Tetragonal CaMnPb from first principles

CaMnPb was derived from CaMnSn (P4/nmm) by replacing Sn by Pb.

The geometry is from PBEsol (VASP, 500 eV cutoff) under symmetry constraints. Single-point runs followed with LAK (VASP). Values from the machine-learned potential PET-OMat-S follow a separate relaxation.

Computing times, on virtual CPUs of a shared AMD EPYC server
Method | k-points | One run
PBEsol (VASP) | 8×8×5 | 4.1 min on 2 CPUs
LAK (VASP) | 8×8×5 | 13 min on 8 CPUs
PET-OMat-S | n/a | under 1 s on 1 CPU
One run is the wall time to compute the 6-atom cell from scratch, at fixed geometry with those k-points, plus any analysis of its bands, orbitals and charges, which differs between methods.

The formation energy's elemental references include antiferromagnetic fcc Mn. The density of states is a broadened average over interpolated bands, and can be 20% or more from the value at the Fermi level itself. Bulk CaMnPb was computed with parallel spins. At its relaxed geometry under PBEsol, one antiparallel start ends about 235 meV per magnetic atom lower, so the moment, gap and stability given are not the ground state's.

Property | Method and value
Formation energy (eV/atom) | PBEsol gives −0.051, PET-OMat-S gives −0.114
Spin moment per atom (μB) | PBEsol gives 1.29, LAK gives 1.50
Volume per atom (Å³) | PBEsol gives 24.85, PET-OMat-S gives 26.23
Bulk modulus (GPa) | PET-OMat-S gives 41
Density of states at E_F (states/eV per atom) | PBEsol gives 0.84, LAK gives 0.58
Highest phonon at Γ (cm⁻¹) | PET-OMat-S gives 182

It has no band gap in PBEsol.

At 0 K, local-orbital LDA in the program CP2K finds no imaginary vibration at the zone centre, though PET-OMat-S finds a vibration that is very soft or unstable.

{"space_group": "P4/nmm (No. 129, origin choice 1)", "abc_angstrom": [4.495, 4.495, 7.378], "angles": [90, 90, 90], "sites": [["Ca", "2c", 0.5, 0, 0.3225], ["Mn", "2a", 0, 0, 0], ["Pb", "2c", 0, 0.5, 0.2257]]}